Relaxed structures: Mg2HgZn2Se5

A uniaxial stress strained Mg2HgZn2Se5 along [11-20]. Positive strain is tensile. Indices refer to the conventional cell of the ordered crystal (R3m). The atoms and the rest of the lattice relaxed, so that the only stress is the imposed one.

Mg2HgZn2Se5 (R3m), relaxed in r2SCAN+SOC:
{"group": "R3m", "cell": {"a": 4.145, "c": 51.168}, "sites": [["Hg", "3a", 0, 0, 0.9965], ["Mg", "3a", 0, 0, 0.4014], ["Mg", "3a", 0, 0, 0.8026], ["Se", "3a", 0, 0, 0.1532], ["Se", "3a", 0, 0, 0.3513], ["Se", "3a", 0, 0, 0.5492], ["Se", "3a", 0, 0, 0.7524], ["Se", "3a", 0, 0, 0.945], ["Zn", "3a", 0, 0, 0.2011], ["Zn", "3a", 0, 0, 0.5973]]}

Mg2HgZn2Se5 (R3m), +1% uniaxial strain along [11-20], relaxed in HSE06:
{"group": "Cm", "cell": {"a": 7.18, "b": 4.205, "c": 17.207, "beta": 97.62}, "sites": [["Hg", "2a", 0.005, 0, 0.0088], ["Mg", "2a", 0.099, 0.5, 0.7954], ["Mg", "2a", 0.198, 0, 0.5927], ["Se", "2a", 0.054, 0, 0.1639], ["Se", "2a", 0.149, 0.5, 0.9464], ["Se", "2a", 0.2472, 0, 0.7437], ["Se", "2a", 0.3463, 0.5, 0.5417], ["Se", "2a", 0.45, 0, 0.3526], ["Zn", "2a", 0.2989, 0.5, 0.397], ["Zn", "2a", 0.4026, 0, 0.2077]]}

Mg2HgZn2Se5 (R3m), +1% uniaxial strain along [11-20], relaxed in PBEsol:
{"group": "Cm", "cell": {"a": 7.118, "b": 4.169, "c": 17.11, "beta": 97.59}, "sites": [["Hg", "2a", 0.0052, 0, 0.0108], ["Mg", "2a", 0.0993, 0.5, 0.7961], ["Mg", "2a", 0.198, 0, 0.5917], ["Se", "2a", 0.0543, 0, 0.1655], ["Se", "2a", 0.149, 0.5, 0.9474], ["Se", "2a", 0.247, 0, 0.743], ["Se", "2a", 0.3459, 0.5, 0.5395], ["Se", "2a", 0.45, 0, 0.3522], ["Zn", "2a", 0.2986, 0.5, 0.3957], ["Zn", "2a", 0.4027, 0, 0.208]]}

Mg2HgZn2Se5 (R3m), +1% uniaxial strain along [11-20], relaxed in r2SCAN:
{"group": "Cm", "cell": {"a": 7.151, "b": 4.188, "c": 17.191, "beta": 97.59}, "sites": [["Hg", "2a", 0.0057, 0, 0.0104], ["Mg", "2a", 0.0989, 0.5, 0.7951], ["Mg", "2a", 0.1978, 0, 0.592], ["Se", "2a", 0.0543, 0, 0.1655], ["Se", "2a", 0.1489, 0.5, 0.9457], ["Se", "2a", 0.2469, 0, 0.7428], ["Se", "2a", 0.346, 0.5, 0.5406], ["Se", "2a", 0.4501, 0, 0.3527], ["Zn", "2a", 0.2988, 0.5, 0.3967], ["Zn", "2a", 0.4027, 0, 0.2085]]}

Mg2HgZn2Se5 (R3m), +2% uniaxial strain along [11-20], relaxed in HSE06:
{"group": "Cm", "cell": {"a": 7.148, "b": 4.246, "c": 17.155, "beta": 97.23}, "sites": [["Hg", "2a", 0.0069, 0, 0.0085], ["Mg", "2a", 0.0996, 0.5, 0.7953], ["Mg", "2a", 0.1983, 0, 0.5926], ["Se", "2a", 0.0534, 0, 0.164], ["Se", "2a", 0.1492, 0.5, 0.9465], ["Se", "2a", 0.2467, 0, 0.7439], ["Se", "2a", 0.3455, 0.5, 0.542], ["Se", "2a", 0.4492, 0, 0.3528], ["Zn", "2a", 0.2986, 0.5, 0.397], ["Zn", "2a", 0.4026, 0, 0.2075]]}

Mg2HgZn2Se5 (R3m), +2% uniaxial strain along [11-20], relaxed in PBEsol:
{"group": "Cm", "cell": {"a": 7.086, "b": 4.211, "c": 17.055, "beta": 97.18}, "sites": [["Hg", "2a", 0.0067, 0, 0.0104], ["Mg", "2a", 0.0999, 0.5, 0.796], ["Mg", "2a", 0.1987, 0, 0.5916], ["Se", "2a", 0.0535, 0, 0.1656], ["Se", "2a", 0.1489, 0.5, 0.9476], ["Se", "2a", 0.2464, 0, 0.7432], ["Se", "2a", 0.3454, 0.5, 0.5398], ["Se", "2a", 0.4493, 0, 0.3524], ["Zn", "2a", 0.2986, 0.5, 0.3956], ["Zn", "2a", 0.4026, 0, 0.2078]]}

Mg2HgZn2Se5 (R3m), +2% uniaxial strain along [11-20], relaxed in r2SCAN:
{"group": "Cm", "cell": {"a": 7.119, "b": 4.229, "c": 17.138, "beta": 97.17}, "sites": [["Hg", "2a", 0.0077, 0, 0.01], ["Mg", "2a", 0.0994, 0.5, 0.7949], ["Mg", "2a", 0.1983, 0, 0.5919], ["Se", "2a", 0.0535, 0, 0.1656], ["Se", "2a", 0.1492, 0.5, 0.9459], ["Se", "2a", 0.2463, 0, 0.743], ["Se", "2a", 0.3453, 0.5, 0.5409], ["Se", "2a", 0.4493, 0, 0.3529], ["Zn", "2a", 0.2986, 0.5, 0.3966], ["Zn", "2a", 0.4025, 0, 0.2083]]}

Mg2HgZn2Se5 (R3m), +3% uniaxial strain along [11-20], relaxed in HSE06:
{"group": "Cm", "cell": {"a": 7.117, "b": 4.288, "c": 17.102, "beta": 96.82}, "sites": [["Hg", "2a", 0.0087, 0, 0.0081], ["Mg", "2a", 0.1002, 0.5, 0.7951], ["Mg", "2a", 0.1987, 0, 0.5925], ["Se", "2a", 0.0528, 0, 0.1641], ["Se", "2a", 0.1494, 0.5, 0.9467], ["Se", "2a", 0.2462, 0, 0.7441], ["Se", "2a", 0.3447, 0.5, 0.5423], ["Se", "2a", 0.4484, 0, 0.3529], ["Zn", "2a", 0.2984, 0.5, 0.3969], ["Zn", "2a", 0.4025, 0, 0.2073]]}

Mg2HgZn2Se5 (R3m), +3% uniaxial strain along [11-20], relaxed in PBEsol:
{"group": "Cm", "cell": {"a": 7.053, "b": 4.252, "c": 16.999, "beta": 96.71}, "sites": [["Hg", "2a", 0.0093, 0, 0.01], ["Mg", "2a", 0.1005, 0.5, 0.7957], ["Mg", "2a", 0.1988, 0, 0.5915], ["Se", "2a", 0.0528, 0, 0.1657], ["Se", "2a", 0.1498, 0.5, 0.9477], ["Se", "2a", 0.2458, 0, 0.7435], ["Se", "2a", 0.3443, 0.5, 0.5401], ["Se", "2a", 0.4483, 0, 0.3526], ["Zn", "2a", 0.2981, 0.5, 0.3955], ["Zn", "2a", 0.4024, 0, 0.2077]]}

Mg2HgZn2Se5 (R3m), +3% uniaxial strain along [11-20], relaxed in r2SCAN:
{"group": "Cm", "cell": {"a": 7.086, "b": 4.271, "c": 17.084, "beta": 96.73}, "sites": [["Hg", "2a", 0.0105, 0, 0.0096], ["Mg", "2a", 0.0998, 0.5, 0.7948], ["Mg", "2a", 0.1984, 0, 0.5918], ["Se", "2a", 0.0527, 0, 0.1657], ["Se", "2a", 0.1501, 0.5, 0.9461], ["Se", "2a", 0.2456, 0, 0.7432], ["Se", "2a", 0.3443, 0.5, 0.5411], ["Se", "2a", 0.4482, 0, 0.353], ["Zn", "2a", 0.2981, 0.5, 0.3965], ["Zn", "2a", 0.4023, 0, 0.2082]]}

Mg2HgZn2Se5 (R3m), +3% uniaxial strain along [11-20], relaxed in r2SCAN+SOC:
{"group": "Cm", "cell": {"a": 7.083, "b": 4.269, "c": 17.063, "beta": 96.74}, "sites": [["Hg", "2a", 0.0101, 0, 0.0095], ["Mg", "2a", 0.1, 0.5, 0.7952], ["Mg", "2a", 0.1985, 0, 0.5919], ["Se", "2a", 0.0527, 0, 0.1652], ["Se", "2a", 0.1501, 0.5, 0.9467], ["Se", "2a", 0.2457, 0, 0.7436], ["Se", "2a", 0.3443, 0.5, 0.5412], ["Se", "2a", 0.4482, 0, 0.3528], ["Zn", "2a", 0.2981, 0.5, 0.3964], ["Zn", "2a", 0.4022, 0, 0.2077]]}

Mg2HgZn2Se5 (R3m), +3% uniaxial strain along [11-20], other dimensions held, relaxed in HSE06:
{"group": "Cm", "cell": {"a": 7.211, "b": 4.288, "c": 17.259, "beta": 98.01}, "sites": [["Hg", "2a", 0.4945, 0.5, 0.9921], ["Mg", "2a", 0.2992, 0.5, 0.4075], ["Mg", "2a", 0.399, 0, 0.2047], ["Se", "2a", 0.0506, 0.5, 0.6472], ["Se", "2a", 0.153, 0, 0.4578], ["Se", "2a", 0.253, 0.5, 0.2559], ["Se", "2a", 0.3532, 0, 0.0531], ["Se", "2a", 0.4482, 0.5, 0.8361], ["Zn", "2a", 0.0985, 0.5, 0.7926], ["Zn", "2a", 0.2007, 0, 0.603]]}

Mg2HgZn2Se5 (R3m), +3% uniaxial strain along [11-20], other dimensions held, relaxed in PBEsol:
{"group": "Cm", "cell": {"a": 7.15, "b": 4.252, "c": 17.163, "beta": 97.98}, "sites": [["Hg", "2a", 0.4945, 0.5, 0.9902], ["Mg", "2a", 0.2987, 0.5, 0.4085], ["Mg", "2a", 0.3987, 0, 0.204], ["Se", "2a", 0.0506, 0.5, 0.6476], ["Se", "2a", 0.1532, 0, 0.4601], ["Se", "2a", 0.2535, 0.5, 0.2565], ["Se", "2a", 0.3536, 0, 0.0519], ["Se", "2a", 0.4481, 0.5, 0.8346], ["Zn", "2a", 0.0984, 0.5, 0.7923], ["Zn", "2a", 0.2007, 0, 0.6044]]}

Mg2HgZn2Se5 (R3m), +3% uniaxial strain along [11-20], other dimensions held, relaxed in r2SCAN:
{"group": "Cm", "cell": {"a": 7.182, "b": 4.271, "c": 17.244, "beta": 97.98}, "sites": [["Hg", "2a", 0.4935, 0.5, 0.9905], ["Mg", "2a", 0.2992, 0.5, 0.4083], ["Mg", "2a", 0.3989, 0, 0.2051], ["Se", "2a", 0.0508, 0.5, 0.6471], ["Se", "2a", 0.1532, 0, 0.459], ["Se", "2a", 0.2531, 0.5, 0.2567], ["Se", "2a", 0.3532, 0, 0.0537], ["Se", "2a", 0.4484, 0.5, 0.8345], ["Zn", "2a", 0.0988, 0.5, 0.7918], ["Zn", "2a", 0.2009, 0, 0.6034]]}
